Relaxed structures: WSiC2

One point defect at a time was put into WSiC2: Si-on-C antisite (next to 1 Si and 3 W); Si vacancy. The perfect cell has 32 atoms. Its lattice was held, and the atoms relaxed.

A neutral Si-on-C antisite (next to 1 Si and 3 W) in WSiC2 (P63mc), 32-atom cell, relaxed in PBEsol (VASP):
{"group": "P3m1", "cell": {"a": 6.166, "c": 11.223}, "sites": [["C", "1a", 0, 0, 0.4921], ["C", "1a", 0, 0, 0.9927], ["C", "1c", "2/3", "1/3", 0.2596], ["C", "3d", 0.0003, 0.5002, 0.4817], ["C", "3d", 0.1606, 0.3213, 0.2682], ["C", "3d", 0.324, 0.162, 0.767], ["C", "3d", 0.5079, 0.0157, 0.994], ["Si", "1b", "1/3", "2/3", 0.7825], ["Si", "1b", "1/3", "2/3", 0.9987], ["Si", "1c", "2/3", "1/3", 0.4304], ["Si", "3d", 0.165, 0.33, 0.4388], ["Si", "3d", 0.3285, 0.1643, 0.9361], ["W", "1a", 0, 0, 0.1791], ["W", "1a", 0, 0, 0.6803], ["W", "3d", 0.0142, 0.5071, 0.1793], ["W", "3d", 0.5202, 0.0403, 0.6658]]}
